Relaxed structures: CdGeBr4

Sheets with different numbers of (100) layers were taken from layered CdGeBr4, stacked as in the bulk. Indices refer to the conventional cell of the ordered crystal (C2/m). Each sheet stands free in vacuum, and its atoms and in-plane lattice relaxed.

CdGeBr4 (C2/m), relaxed in r2SCAN+rVV10 (VASP):
{"group": "C2/m", "cell": {"a": 14.387, "b": 3.991, "c": 6.93, "beta": 118.74}, "sites": [["Br", "4i", 0.1256, 0.5, 0.9615], ["Br", "4i", 0.1267, 0, 0.4574], ["Cd", "2a", 0, 0, 0], ["Ge", "2d", 0, 0.5, 0.5]]}

CdGeBr4 (C2/m), relaxed in rev-vdW-DF2 (Quantum ESPRESSO):
{"group": "C2/m", "cell": {"a": 14.399, "b": 4.015, "c": 6.971, "beta": 118.86}, "sites": [["Br", "4i", 0.1264, 0.5, 0.9622], ["Br", "4i", 0.1275, 0, 0.4583], ["Cd", "2a", 0, 0, 0], ["Ge", "2d", 0, 0.5, 0.5]]}

A sheet of CdGeBr4 (C2/m), 1 layer, relaxed in r2SCAN+rVV10 (VASP):
6
Lattice="3.9862 0 0 0 6.9255 0 0 0 16.2195" pbc="T T F"
Br 1.993 1.134 6.523
Br 0 4.634 6.505
Cd 0 0 8.11
Ge 1.993 3.463 8.11
Br 0 2.292 9.715
Br 1.993 5.792 9.696

A sheet of CdGeBr4 (C2/m), 1 layer, relaxed in rev-vdW-DF2 (Quantum ESPRESSO):
6
Lattice="4.0056 0 0 0 6.9553 0 0 0 16.2195" pbc="T T F"
Br 2.003 1.138 6.511
Br 0 4.652 6.492
Cd 0 0 8.11
Ge 2.003 3.478 8.11
Br 0 2.304 9.728
Br 2.003 5.817 9.709

A sheet of CdGeBr4 (C2/m), 2 layers, relaxed in r2SCAN+rVV10 (VASP):
12
Lattice="3.9877 0 0 0 6.9266 0 0 0 22.51" pbc="T T F"
Br 1.994 1.137 6.502
Br 0 4.638 6.484
Cd 0 0.003 8.087
Ge 1.994 3.467 8.088
Br 0 2.296 9.688
Br 1.994 5.795 9.674
Br 1.994 1.18 12.822
Br 0 4.607 12.836
Ge 0 0.009 14.422
Cd 1.994 3.473 14.423
Br 0 2.339 16.008
Br 1.994 5.764 16.026

A sheet of CdGeBr4 (C2/m), 2 layers, relaxed in rev-vdW-DF2 (Quantum ESPRESSO):
12
Lattice="4.0084 0 0 0 6.961 0 0 0 22.51" pbc="T T F"
Br 2.004 1.142 6.489
Br 0 4.66 6.468
Cd 0 0.001 8.086
Ge 2.004 3.483 8.084
Br 0 2.308 9.697
Br 2.004 5.823 9.684
Br 2.004 1.185 12.813
Br 0 4.631 12.826
Ge 0 0.01 14.426
Cd 2.004 3.492 14.424
Br 0 2.351 16.021
Br 2.004 5.794 16.042
